Relaxed structures: ZrTi2Sn2S10

One point defect at a time was put into ZrTi2Sn2S10: S vacancy (site 7 of 10); Li interstitial. The perfect cell has 45 atoms. Its lattice was held, and the atoms relaxed.

ZrTi2Sn2S10 (P3m1), relaxed in r2SCAN+D3(BJ):
{"group": "P3m1", "cell": {"a": 3.571, "c": 29.102}, "sites": [["S", "1b", "1/3", "2/3", 0.0542], ["S", "1b", "1/3", "2/3", 0.2463], ["S", "1b", "1/3", "2/3", 0.4509], ["S", "1b", "1/3", "2/3", 0.6448], ["S", "1b", "1/3", "2/3", 0.8494], ["S", "1c", "2/3", "1/3", 0.1545], ["S", "1c", "2/3", "1/3", 0.3483], ["S", "1c", "2/3", "1/3", 0.5529], ["S", "1c", "2/3", "1/3", 0.7468], ["S", "1c", "2/3", "1/3", 0.952], ["Sn", "1a", 0, 0, 0.3996], ["Sn", "1a", 0, 0, 0.7981], ["Ti", "1a", 0, 0, 0.2004], ["Ti", "1a", 0, 0, 0.5988], ["Zr", "1a", 0, 0, 0.0031]]}

ZrTi2Sn2S10 (P3m1), relaxed in rVV10:
{"group": "P3m1", "cell": {"a": 3.624, "c": 28.966}, "sites": [["S", "1b", "1/3", "2/3", 0.1542], ["S", "1b", "1/3", "2/3", 0.347], ["S", "1b", "1/3", "2/3", 0.5523], ["S", "1b", "1/3", "2/3", 0.7452], ["S", "1b", "1/3", "2/3", 0.9513], ["S", "1c", "2/3", "1/3", 0.0546], ["S", "1c", "2/3", "1/3", 0.2471], ["S", "1c", "2/3", "1/3", 0.4525], ["S", "1c", "2/3", "1/3", 0.6453], ["S", "1c", "2/3", "1/3", 0.8506], ["Sn", "1a", 0, 0, 0.3997], ["Sn", "1a", 0, 0, 0.7979], ["Ti", "1a", 0, 0, 0.2006], ["Ti", "1a", 0, 0, 0.5988], ["Zr", "1a", 0, 0, 0.0029]]}

ZrTi2Sn2S10 (P3m1), relaxed in r2SCAN+rVV10:
{"group": "P3m1", "cell": {"a": 3.575, "c": 29.238}, "sites": [["S", "1b", "1/3", "2/3", 0.1507], ["S", "1b", "1/3", "2/3", 0.3554], ["S", "1b", "1/3", "2/3", 0.5493], ["S", "1b", "1/3", "2/3", 0.7539], ["S", "1b", "1/3", "2/3", 0.9461], ["S", "1c", "2/3", "1/3", 0.0479], ["S", "1c", "2/3", "1/3", 0.2529], ["S", "1c", "2/3", "1/3", 0.4469], ["S", "1c", "2/3", "1/3", 0.6515], ["S", "1c", "2/3", "1/3", 0.8454], ["Sn", "1a", 0, 0, 0.2018], ["Sn", "1a", 0, 0, 0.6004], ["Ti", "1a", 0, 0, 0.4011], ["Ti", "1a", 0, 0, 0.7996], ["Zr", "1a", 0, 0, 0.997]]}

A neutral S vacancy (site 7 of 10) in ZrTi2Sn2S10 (P3m1), 45-atom cell, relaxed in r2SCAN+D3(BJ):
44
Lattice="0 6.1856 0 -5.3569 -3.0928 0 0 0 29.1024" pbc="T T T"
S -5.354 -1.136 1.363
S -3.568 1.957 1.363
S -1.783 5.05 1.363
S -3.569 -2.023 4.367
S -5.354 1.07 4.368
S -1.782 1.07 4.367
Sn -5.354 -3.05 5.862
Sn -3.568 0.043 5.86
Sn -1.783 3.136 5.86
S -5.354 -0.983 7.352
S -1.783 -0.984 7.352
S -3.568 2.109 7.352
S -3.574 -1.883 10.334
S -5.354 1.22 10.331
S -1.777 1.209 10.334
Ti -3.567 0.191 11.631
Ti -1.784 3.284 11.631
Ti -5.354 -2.906 11.746
S -1.786 -0.854 13.006
S -5.354 -0.836 13.002
S -3.565 2.239 13.006
S -3.691 -1.897 15.903
S -1.66 1.196 15.903
S -5.354 1.33 16.278
Sn -3.395 0.149 17.248
Sn -1.957 3.242 17.248
Sn -5.354 -2.814 18.104
S -2.081 -1.178 19.005
S -3.27 1.914 19.005
S -5.354 0.813 21.876
S -1.773 0.815 21.9
S -3.578 3.908 21.9
Ti -3.57 -0.251 23.231
Ti -5.354 2.843 23.235
Ti -1.781 2.842 23.231
S -5.354 -1.24 24.569
S -3.568 1.845 24.564
S -1.783 4.938 24.564
S -5.354 0.923 27.492
S -1.783 0.923 27.492
S -3.568 4.016 27.492
Zr -3.568 -0.107 28.98
Zr -5.354 2.986 28.98
Zr -1.783 2.986 28.98

A neutral S vacancy (site 7 of 10) in ZrTi2Sn2S10 (P3m1), 45-atom cell, relaxed in rVV10:
44
Lattice="0 6.2773 0 -5.4363 -3.1387 0 0 0 28.9663" pbc="T T T"
S -5.433 -1.144 1.386
S -3.621 1.994 1.386
S -1.81 5.132 1.386
S -3.622 -2.065 4.305
S -5.433 1.075 4.306
S -1.808 1.074 4.305
Sn -5.433 -3.105 5.836
Sn -3.621 0.033 5.833
Sn -1.809 3.172 5.833
S -5.433 -1.007 7.361
S -1.81 -1.008 7.36
S -3.62 2.131 7.36
S -3.631 -1.914 10.269
S -5.433 1.222 10.26
S -1.8 1.225 10.269
Ti -3.609 0.27 11.555
Ti -1.822 3.409 11.555
Ti -5.433 -2.876 11.738
S -1.81 -0.865 12.964
S -5.433 -0.844 12.966
S -3.621 2.274 12.964
S -3.765 -1.931 15.79
S -1.666 1.207 15.79
S -5.433 1.38 16.148
Sn -3.453 0.16 17.134
Sn -1.978 3.299 17.134
Sn -5.433 -2.87 18.092
S -2.132 -1.219 18.951
S -3.299 1.92 18.951
S -5.433 0.809 21.733
S -1.802 0.826 21.777
S -3.628 3.964 21.777
Ti -5.433 2.831 22.982
Ti -3.612 -0.305 23.183
Ti -1.818 2.834 23.183
S -5.433 -1.252 24.471
S -3.633 1.872 24.457
S -1.798 5.011 24.457
S -5.433 0.946 27.36
S -1.809 0.945 27.36
S -3.622 4.083 27.36
Zr -3.621 -0.101 28.856
Zr -5.433 3.038 28.859
Zr -1.809 3.038 28.856

A neutral S vacancy (site 7 of 10) in ZrTi2Sn2S10 (P3m1), 45-atom cell, relaxed in r2SCAN+rVV10:
44
Lattice="0 6.1922 0 -5.3626 -3.0961 0 0 0 29.2385" pbc="T T T"
S -5.36 -1.136 1.365
S -3.572 1.96 1.365
S -1.785 5.056 1.365
S -3.572 -2.025 4.391
S -5.36 1.071 4.391
S -1.784 1.071 4.391
Sn -5.36 -3.053 5.887
Sn -3.572 0.043 5.886
Sn -1.785 3.139 5.886
S -5.36 -0.985 7.38
S -1.785 -0.985 7.38
S -3.572 2.111 7.38
S -3.577 -1.89 10.387
S -5.36 1.217 10.385
S -1.779 1.206 10.387
Ti -3.572 0.179 11.689
Ti -1.785 3.275 11.689
Ti -5.36 -2.921 11.799
S -1.789 -0.858 13.065
S -5.36 -0.842 13.06
S -3.568 2.238 13.065
S -3.694 -1.898 15.982
S -1.663 1.198 15.982
S -5.36 1.334 16.357
Sn -3.399 0.151 17.33
Sn -1.958 3.247 17.33
Sn -5.36 -2.814 18.183
S -2.083 -1.178 19.088
S -3.274 1.918 19.088
S -5.36 0.817 21.982
S -1.775 0.818 22.005
S -3.582 3.914 22.005
Ti -3.574 -0.244 23.339
Ti -5.36 2.853 23.342
Ti -1.783 2.852 23.339
S -5.36 -1.238 24.679
S -3.572 1.85 24.674
S -1.785 4.946 24.674
S -5.36 0.926 27.627
S -1.785 0.926 27.627
S -3.572 4.022 27.627
Zr -3.572 -0.106 29.116
Zr -5.36 2.99 29.117
Zr -1.785 2.99 29.116

A neutral Li interstitial in ZrTi2Sn2S10 (P3m1), 45-atom cell, relaxed in r2SCAN+D3(BJ):
{"group": "P31m", "cell": {"a": 6.186, "c": 29.102}, "sites": [["Li", "1a", 0, 0, 0.0981], ["S", "3c", 0, 0.3295, 0.0454], ["S", "3c", 0, 0.3333, 0.6513], ["S", "3c", 0, 0.3334, 0.8436], ["S", "3c", 0, 0.3336, 0.4485], ["S", "3c", 0, 0.3398, 0.2576], ["S", "3c", 0, 0.6621, 0.9421], ["S", "3c", 0, 0.6666, 0.5489], ["S", "3c", 0, 0.6667, 0.7518], ["S", "3c", 0, 0.6671, 0.3566], ["S", "3c", 0, 0.6712, 0.1544], ["Sn", "1a", 0, 0, 0.2099], ["Sn", "1a", 0, 0, 0.6001], ["Sn", "2b", "1/3", "2/3", 0.2057], ["Sn", "2b", "1/3", "2/3", 0.6001], ["Ti", "1a", 0, 0, 0.4031], ["Ti", "1a", 0, 0, 0.7975], ["Ti", "2b", "1/3", "2/3", 0.4027], ["Ti", "2b", "1/3", "2/3", 0.7974], ["Zr", "1a", 0, 0, 0.9899], ["Zr", "2b", "1/3", "2/3", 0.9938]]}

A neutral Li interstitial in ZrTi2Sn2S10 (P3m1), 45-atom cell, relaxed in rVV10:
{"group": "P31m", "cell": {"a": 6.277, "c": 28.966}, "sites": [["Li", "1a", 0, 0, 0.0987], ["S", "3c", 0, 0.3292, 0.0454], ["S", "3c", 0, 0.3333, 0.6528], ["S", "3c", 0, 0.3335, 0.8435], ["S", "3c", 0, 0.3337, 0.4495], ["S", "3c", 0, 0.3411, 0.2599], ["S", "3c", 0, 0.6616, 0.941], ["S", "3c", 0, 0.6666, 0.5474], ["S", "3c", 0, 0.6669, 0.7505], ["S", "3c", 0, 0.6672, 0.3565], ["S", "3c", 0, 0.6715, 0.1536], ["Sn", "1a", 0, 0, 0.2114], ["Sn", "1a", 0, 0, 0.6001], ["Sn", "2b", "1/3", "2/3", 0.2062], ["Sn", "2b", "1/3", "2/3", 0.6001], ["Ti", "1a", 0, 0, 0.4042], ["Ti", "1a", 0, 0, 0.7975], ["Ti", "2b", "1/3", "2/3", 0.403], ["Ti", "2b", "1/3", "2/3", 0.7963], ["Zr", "1a", 0, 0, 0.9889], ["Zr", "2b", "1/3", "2/3", 0.9934]]}

A neutral Li interstitial in ZrTi2Sn2S10 (P3m1), 45-atom cell, relaxed in r2SCAN+rVV10:
{"group": "P31m", "cell": {"a": 6.192, "c": 29.238}, "sites": [["Li", "1a", 0, 0, 0.0981], ["S", "3c", 0, 0.3294, 0.0451], ["S", "3c", 0, 0.3332, 0.6512], ["S", "3c", 0, 0.3334, 0.8434], ["S", "3c", 0, 0.3336, 0.4484], ["S", "3c", 0, 0.3397, 0.2576], ["S", "3c", 0, 0.6621, 0.9422], ["S", "3c", 0, 0.6666, 0.549], ["S", "3c", 0, 0.6667, 0.7518], ["S", "3c", 0, 0.6671, 0.3568], ["S", "3c", 0, 0.6712, 0.1547], ["Sn", "1a", 0, 0, 0.21], ["Sn", "1a", 0, 0, 0.6001], ["Sn", "2b", "1/3", "2/3", 0.2059], ["Sn", "2b", "1/3", "2/3", 0.6001], ["Ti", "1a", 0, 0, 0.4032], ["Ti", "1a", 0, 0, 0.7975], ["Ti", "2b", "1/3", "2/3", 0.4028], ["Ti", "2b", "1/3", "2/3", 0.7974], ["Zr", "1a", 0, 0, 0.9898], ["Zr", "2b", "1/3", "2/3", 0.9936]]}
